Crystal record: MnFePd3Co3 (P2/m)

This crystal was modelled from MnFePd3Ni3 (P2/m; itself made from Ni3Fe by substitution) by replacing Ni by Co.

VASP relaxed the cell in PBEsol, with PBE PAW potentials (Mn_pv, Fe, Co, Pd), a 500 eV cutoff, Gaussian smearing of 0.1 eV. That geometry also served for all-electron LDA (FLEUR). A copy was also relaxed with the machine-learned potential MACE-MPA-0.

Computing times, on virtual CPUs of a shared Intel Xeon server
Method | k-points | One run
PBEsol (VASP) | 7×10×7 | not given
LDA (FLEUR) | 7×10×7 | 12 min on 8 CPUs
MACE-MPA-0 | n/a | under 1 s on 1 CPU
One run is the wall time to compute the 8-atom cell from scratch, at fixed geometry with those k-points, plus any analysis of its bands, orbitals and charges, which differs between methods.

The formation energy's elemental references include antiferromagnetic fcc Mn. The density of states is a broadened average over interpolated bands, and can be 20% or more from the value at the Fermi level itself. The spins were started parallel, and another order may lie lower.

The crystal is monoclinic (P2/m). Its primitive cell in POSCAR format:
MnFePd3Co3
1.0
5.2409 0 0.0575
0 3.6674 0
0.0573 0 5.2154
Mn Fe Co Pd
1 1 3 3
Direct
0 0 0
0.5 0 0.5
0.5 0 0
0.7372 0.5 0.7513
0.2628 0.5 0.2487
0.7451 0.5 0.2449
0 0 0.5
0.2549 0.5 0.7551

At 0 K, MACE-MPA-0 finds no imaginary vibration in a supercell of 64 atoms. In PBEsol it is unstable against its elements.

Formation energy (eV/atom): PBEsol gives 0.033, MACE-MPA-0 gives −0.004
Spin moment per atom (μB): PBEsol gives 1.53, LDA gives 1.48
Volume per atom (Å³): PBEsol gives 12.53, MACE-MPA-0 gives 13.32
Bulk modulus (GPa): MACE-MPA-0 gives 164
Density of states at E_F (states/eV per atom): PBEsol gives 0.96, LDA gives 1.10

It has no band gap in PBEsol.